Orthorhombic NaZnF3 from first principles

The starting structure is a calculated one from the Materials Cloud three-dimensional crystals database, as copied in the data set Massive Atomic Diversity.

PBEsol: plane-wave DFT (GPAW), gave the structure
HSE06: hybrid DFT (VASP), at the PBEsol geometry
MACE-MPA-0: machine-learned potential, relaxed for itself
r2SCAN: meta-GGA DFT (GPAW), at the PBEsol geometry

Computing times, on virtual CPUs of a shared Intel Xeon server
Method | k-points | One run
PBEsol (GPAW) | 11×11×5 | 2.3 min on 8 CPUs
r2SCAN (GPAW) | 11×11×5 | 7.7 min on 8 CPUs
r2SCAN-L (VASP) | 11×11×5 | not given
B3PW91 (VASP) | 6×6×3 | not given
HSE06 (VASP) | 6×6×3 | not given
MACE-MPA-0 | n/a | under 1 s on 1 CPU
One run is the wall time to compute the 10-atom cell from scratch, at fixed geometry with those k-points, plus any analysis of its bands, orbitals and charges, which differs between methods.

The crystal is orthorhombic (Cmcm). Its primitive cell in fractional coordinates:
a, b, c = 5.276, 5.276, 7.433 Å; α, β, γ = 90°, 90°, 146.48°
F 0.0769 0.9231 0.25
F 0.9231 0.0769 0.75
F 0.6297 0.3703 0.5592
F 0.3703 0.6297 0.4408
F 0.3703 0.6297 0.0592
F 0.6297 0.3703 0.9408
Na 0.7456 0.2544 0.25
Na 0.2544 0.7456 0.75
Zn 0 0 0
Zn 0 0 0.5

Na has 8 F at 2.29 to 2.58 Å; Zn has 6 F at 2.01 to 2.06 Å.

At 0 K, MACE-MPA-0 finds no imaginary vibration in a supercell of 80 atoms.

Property | Method and value
Band gap (eV) | PBEsol gives 4.06, HSE06 gives 6.63, r2SCAN gives 4.90
Formation energy (eV/atom) | PBEsol gives −2.476
Volume per atom (Å³) | PBEsol gives 11.43, MACE-MPA-0 gives 12.09
Bulk modulus (GPa) | MACE-MPA-0 gives 57
Harmonic-mean electron mass (m_e) | r2SCAN gives 0.516

In PBEsol the gap is indirect; the valence edge is mainly Zn d and F p.